Relaxed structures: GdTaO4

In GdTaO4, one Gd atom in 4 was replaced by Sc or La. All runs used one cell of 24 atoms, in which the atoms and the lattice relaxed.

Sc substituting for Gd in GdTaO4 (P2/c), 1 in 4, spin-polarized, relaxed in PBEsol:
24
Lattice="-4.4904 0 -5.2415 5.0868 5.4913 0.0132 5.0868 -5.4913 0.0132" pbc="T T T"
O -0.763 -3.086 -5.215
O 2.007 -2.407 -5.205
O 2.007 3.169 -5.183
O 1.776 0.559 -4.775
O -3.275 0.465 -4.696
Gd 0.436 -1.27 -3.959
Ta 2.991 -3.798 -3.915
Gd 5.545 -1.27 -3.87
Ta 2.991 1.713 -3.915
O -0.918 0.465 -3.159
O 4.206 0.559 -3.055
O 3.974 -2.407 -2.625
O 1.657 2.405 -2.627
O 3.975 3.169 -2.646
O 1.641 -3.19 -2.532
O 1.533 -0.466 -2.124
O 6.55 -0.47 -1.979
Ta 2.665 -1.703 -1.306
Sc 5.236 1.135 -1.294
Gd 0.149 1.273 -1.307
Ta 2.72 3.788 -1.295
O 3.922 -0.47 -0.609
O 8.939 -0.466 -0.464
O 3.744 2.302 -0.069

La substituting for Gd in GdTaO4 (P2/c), 1 in 4, spin-polarized, relaxed in PBEsol:
24
Lattice="-4.5487 0 -5.315 5.1831 5.526 -0.0125 5.1831 -5.526 -0.0125" pbc="T T T"
O -0.782 -3.133 -5.304
O -0.797 2.469 -5.257
O -3.316 0.508 -4.753
O 1.886 0.453 -4.719
Ta 3.067 -3.8 -4.002
Gd 0.487 -1.292 -3.969
Gd 5.648 -1.292 -4.035
Ta 3.067 1.72 -4.002
O 4.249 0.453 -3.285
O -0.915 0.508 -3.226
O 1.749 -3.057 -2.734
O 1.734 2.393 -2.687
O 4.072 3.109 -2.662
O 4.111 -2.406 -2.617
O 6.77 -0.505 -2.182
O 1.549 -0.498 -2.071
Ta 2.763 -1.72 -1.329
Gd 0.159 1.297 -1.332
La 5.342 1.287 -1.344
Ta 2.737 3.806 -1.348
O 9.135 -0.498 -0.618
O 3.914 -0.505 -0.507
O 6.572 -2.406 -0.072
O 6.611 3.109 -0.026
